Computed properties of Zr4TiIn5 (P4/mmm)

The starting structure is a calculated one from the Alexandria database (agm006111253).

r2SCAN: meta-GGA DFT (our DFT code), gave the structure
HSE06: hybrid DFT (our DFT code), at the r2SCAN geometry
PBEsol: plane-wave DFT (our DFT code), relaxed for itself

Computing times, on virtual CPUs of a shared AMD EPYC server
Method | k-points | One run
r2SCAN (our DFT code) | 11×11×2 | 71 s on 1 CPU
r2SCAN (VASP) | 11×11×2 | not given
PBEsol (our DFT code) | 11×11×2 | 52 s on 1 CPU
r2SCAN+SOC (our DFT code) | 11×11×2 | 85 s on 2 CPUs
HSE06 (our DFT code) | 10×10×2 | 99 s on 8 CPUs
One run is the wall time to compute the 10-atom cell from scratch, at fixed geometry with those k-points, plus any analysis of its bands, orbitals and charges, which differs between methods.

HSE06 tends to make a metal's bands too wide and its moments too large, so a GGA is often nearer to measurement. The density of states is a broadened average over interpolated bands, and can be 20% or more from the value at the Fermi level itself.

The crystal is tetragonal (P4/mmm). Its primitive cell in JSON:
{"lattice_angstrom": [[3.113, 0.0, 0.0], [0.0, 3.113, 0.0], [0.0, 0.0, 22.0093]], "species": ["Ti", "Zr", "Zr", "Zr", "Zr", "In", "In", "In", "In", "In"], "fractional": [[0.0, 0.0, 0.0], [0.0, 0.0, 0.1942], [0.0, 0.0, 0.8058], [0.0, 0.0, 0.3983], [0.0, 0.0, 0.6017], [0.5, 0.5, 0.5], [0.5, 0.5, 0.0923], [0.5, 0.5, 0.9077], [0.5, 0.5, 0.2962], [0.5, 0.5, 0.7038]]}

At 0 K, PBEsol finds no imaginary vibration at the zone centre.

Property | Method and value
Formation energy (eV/atom) | r2SCAN gives −0.399, PBEsol gives −0.355
Volume per atom (Å³) | r2SCAN gives 21.33, PBEsol gives 20.68
Bulk modulus (GPa) | PBEsol gives 105
Density of states at E_F (states/eV per atom) | r2SCAN gives 0.63, HSE06 gives 0.53, PBEsol gives 0.71
Shear modulus (GPa) | PBEsol gives 54
Debye temperature from elasticity (K) | PBEsol gives 314

It has no band gap in r2SCAN, and the states at the Fermi level are mainly Zr d and Ti d. It has none in HSE06 either.